Relaxed structures: Bi5Se8

The amount of P in Bi5Se8 was varied, by putting it in place of one Se atom (4-fold site) in cells of 52 and 13 atoms. In each cell the atoms and the lattice relaxed.

Bi5Se8 (F-43m), relaxed in WC (Quantum ESPRESSO):
{"group": "F-43m", "cell": {"a": 11.949}, "sites": [["Bi", "4a", 0, 0, 0], ["Bi", "16e", 0.1164, 0.1164, 0.3836], ["Se", "16e", 0.1216, 0.1216, 0.6216], ["Se", "16e", 0.132, 0.132, 0.132]]}

Bi5Se8 (F-43m), relaxed in r2SCAN+rVV10 (VASP):
{"group": "F-43m", "cell": {"a": 11.968}, "sites": [["Bi", "4a", 0, 0, 0], ["Bi", "16e", 0.1162, 0.1162, 0.3838], ["Se", "16e", 0.1218, 0.1218, 0.6218], ["Se", "16e", 0.1311, 0.1311, 0.1311]]}

Bi5Se8 (F-43m), relaxed in HSE03 (our DFT code):
{"group": "F-43m", "cell": {"a": 12.085}, "sites": [["Bi", "4a", 0, 0, 0], ["Bi", "16e", 0.1158, 0.1158, 0.3842], ["Se", "16e", 0.1183, 0.1183, 0.6183], ["Se", "16e", 0.1297, 0.1297, 0.1297]]}

Bi5Se8 (F-43m), relaxed in HSE06 (our DFT code):
{"group": "F-43m", "cell": {"a": 12.076}, "sites": [["Bi", "4a", 0, 0, 0], ["Bi", "16e", 0.1157, 0.1157, 0.3843], ["Se", "16e", 0.1182, 0.1182, 0.6182], ["Se", "16e", 0.1296, 0.1296, 0.1296]]}

P substituting for Se (4-fold site) in Bi5Se8 (F-43m), 3.12% P, relaxed in r2SCAN (our DFT code):
{"group": "R3m", "cell": {"a": 17.026, "c": 20.842}, "sites": [["Bi", "3a", 0, 0, 0.5098], ["Bi", "3a", 0, 0, 0.8837], ["Bi", "9b", 0.0009, 0.5004, 0.5004], ["Bi", "9b", 0.0775, 0.1551, 0.0385], ["Bi", "9b", 0.1674, 0.3348, 0.2159], ["Bi", "9b", 0.1721, 0.0861, 0.7016], ["Bi", "18c", 0.0142, 0.258, 0.3726], ["P", "3a", 0, 0, 0.6343], ["Se", "3a", 0, 0, 0.12], ["Se", "9b", 0.0791, 0.1581, 0.7895], ["Se", "9b", 0.0881, 0.1762, 0.2914], ["Se", "9b", 0.1604, 0.0802, 0.9601], ["Se", "9b", 0.1654, 0.0827, 0.4578], ["Se", "9b", 0.1667, 0.3334, 0.9638], ["Se", "9b", 0.1676, 0.3352, 0.453], ["Se", "18c", 0.0077, 0.2546, 0.1234], ["Se", "18c", 0.0857, 0.4134, 0.2934]]}

P substituting for Se (4-fold site) in Bi5Se8 (F-43m), 3.12% P, relaxed in PBEsol (our DFT code):
{"group": "R3m", "cell": {"a": 16.842, "c": 20.626}, "sites": [["Bi", "3a", 0, 0, 0.5104], ["Bi", "3a", 0, 0, 0.8834], ["Bi", "9b", 0.0006, 0.5003, 0.5004], ["Bi", "9b", 0.0776, 0.1551, 0.0384], ["Bi", "9b", 0.1674, 0.3347, 0.2158], ["Bi", "9b", 0.1735, 0.0867, 0.7021], ["Bi", "18c", 0.0133, 0.257, 0.3727], ["P", "3a", 0, 0, 0.6364], ["Se", "3a", 0, 0, 0.1217], ["Se", "9b", 0.0783, 0.1567, 0.7885], ["Se", "9b", 0.0866, 0.1733, 0.2909], ["Se", "9b", 0.1629, 0.0815, 0.9591], ["Se", "9b", 0.1672, 0.3343, 0.9656], ["Se", "9b", 0.1679, 0.3358, 0.455], ["Se", "9b", 0.168, 0.084, 0.4572], ["Se", "18c", 0.0092, 0.255, 0.1227], ["Se", "18c", 0.0842, 0.4141, 0.2928]]}

P substituting for Se (4-fold site) in Bi5Se8 (F-43m), 3.12% P, relaxed in HSE03 (our DFT code):
{"group": "R3m", "cell": {"a": 17.048, "c": 20.865}, "sites": [["Bi", "3a", 0, 0, 0.5103], ["Bi", "3a", 0, 0, 0.8845], ["Bi", "9b", 0.002, 0.501, 0.5001], ["Bi", "9b", 0.0773, 0.1547, 0.0387], ["Bi", "9b", 0.1672, 0.3345, 0.2162], ["Bi", "9b", 0.1724, 0.0862, 0.7009], ["Bi", "18c", 0.0147, 0.258, 0.3725], ["P", "3a", 0, 0, 0.6342], ["Se", "3a", 0, 0, 0.1189], ["Se", "9b", 0.0009, 0.5005, 0.6293], ["Se", "9b", 0.0789, 0.1578, 0.7897], ["Se", "9b", 0.0887, 0.1774, 0.2919], ["Se", "9b", 0.1588, 0.0794, 0.9611], ["Se", "9b", 0.1643, 0.0822, 0.4588], ["Se", "9b", 0.1673, 0.3346, 0.4515], ["Se", "18c", 0.006, 0.254, 0.1236], ["Se", "18c", 0.0862, 0.4119, 0.2934]]}

P substituting for Se (4-fold site) in Bi5Se8 (F-43m), 3.12% P, relaxed in HSE06 (our DFT code):
{"group": "R3m", "cell": {"a": 17.035, "c": 20.855}, "sites": [["Bi", "3a", 0, 0, 0.5102], ["Bi", "3a", 0, 0, 0.8849], ["Bi", "9b", 0.0026, 0.5013, 0.5], ["Bi", "9b", 0.0773, 0.1546, 0.0387], ["Bi", "9b", 0.1671, 0.3342, 0.2163], ["Bi", "9b", 0.1725, 0.0863, 0.7006], ["Bi", "18c", 0.0149, 0.2581, 0.3725], ["P", "3a", 0, 0, 0.634], ["Se", "3a", 0, 0, 0.1188], ["Se", "9b", 0.0013, 0.5006, 0.6288], ["Se", "9b", 0.0786, 0.1572, 0.7896], ["Se", "9b", 0.0887, 0.1774, 0.292], ["Se", "9b", 0.1587, 0.0794, 0.9615], ["Se", "9b", 0.1639, 0.082, 0.4593], ["Se", "9b", 0.1671, 0.3342, 0.4513], ["Se", "18c", 0.0055, 0.2538, 0.1238], ["Se", "18c", 0.086, 0.4115, 0.2934]]}

P substituting for Se (4-fold site) in Bi5Se8 (F-43m), 12.5% P, relaxed in r2SCAN (our DFT code):
{"group": "R3m", "cell": {"a": 8.392, "c": 20.81}, "sites": [["Bi", "3a", 0, 0, 0.0114], ["Bi", "3a", 0, 0, 0.3805], ["Bi", "9b", 0.1764, 0.3527, 0.2026], ["P", "3a", 0, 0, 0.1356], ["Se", "3a", 0, 0, 0.62], ["Se", "9b", 0.0087, 0.5044, 0.1245], ["Se", "9b", 0.1682, 0.3364, 0.9571]]}

P substituting for Se (4-fold site) in Bi5Se8 (F-43m), 12.5% P, relaxed in PBEsol (our DFT code):
{"group": "R3m", "cell": {"a": 8.305, "c": 20.496}, "sites": [["Bi", "3a", 0, 0, 0.012], ["Bi", "3a", 0, 0, 0.3796], ["Bi", "9b", 0.1771, 0.3543, 0.203], ["P", "3a", 0, 0, 0.1396], ["Se", "3a", 0, 0, 0.624], ["Se", "9b", 0.003, 0.5015, 0.1232], ["Se", "9b", 0.1703, 0.3406, 0.9554]]}

P substituting for Se (4-fold site) in Bi5Se8 (F-43m), 12.5% P, relaxed in WC (Quantum ESPRESSO):
{"group": "R3m", "cell": {"a": 8.32, "c": 20.441}, "sites": [["Bi", "3a", 0, 0, 0.0118], ["Bi", "3a", 0, 0, 0.3793], ["Bi", "9b", 0.1773, 0.3545, 0.2031], ["P", "3a", 0, 0, 0.1408], ["Se", "3a", 0, 0, 0.6248], ["Se", "9b", 0.0022, 0.5011, 0.123], ["Se", "9b", 0.171, 0.3419, 0.955]]}

P substituting for Se (4-fold site) in Bi5Se8 (F-43m), 12.5% P, relaxed in r2SCAN+rVV10 (VASP):
{"group": "R3m", "cell": {"a": 8.319, "c": 20.631}, "sites": [["Bi", "3a", 0, 0, 0.0119], ["Bi", "3a", 0, 0, 0.3802], ["Bi", "9b", 0.1768, 0.3536, 0.2028], ["P", "3a", 0, 0, 0.1373], ["Se", "3a", 0, 0, 0.6231], ["Se", "9b", 0.0028, 0.5014, 0.1235], ["Se", "9b", 0.169, 0.338, 0.9561]]}

P substituting for Se (4-fold site) in Bi5Se8 (F-43m), 12.5% P, relaxed in HSE03 (our DFT code):
{"group": "R3m", "cell": {"a": 8.407, "c": 20.844}, "sites": [["Bi", "3a", 0, 0, 0.0116], ["Bi", "3a", 0, 0, 0.381], ["Bi", "9b", 0.1768, 0.3535, 0.2023], ["P", "3a", 0, 0, 0.1337], ["Se", "3a", 0, 0, 0.6176], ["Se", "9b", 0.0014, 0.5007, 0.6248], ["Se", "9b", 0.013, 0.5065, 0.1249]]}

P substituting for Se (4-fold site) in Bi5Se8 (F-43m), 12.5% P, relaxed in HSE06 (our DFT code):
{"group": "R3m", "cell": {"a": 8.407, "c": 20.819}, "sites": [["Bi", "3a", 0, 0, 0.0116], ["Bi", "3a", 0, 0, 0.3811], ["Bi", "9b", 0.177, 0.354, 0.2023], ["P", "3a", 0, 0, 0.1334], ["Se", "3a", 0, 0, 0.6174], ["Se", "9b", 0.0027, 0.5014, 0.6249], ["Se", "9b", 0.0138, 0.5069, 0.125]]}
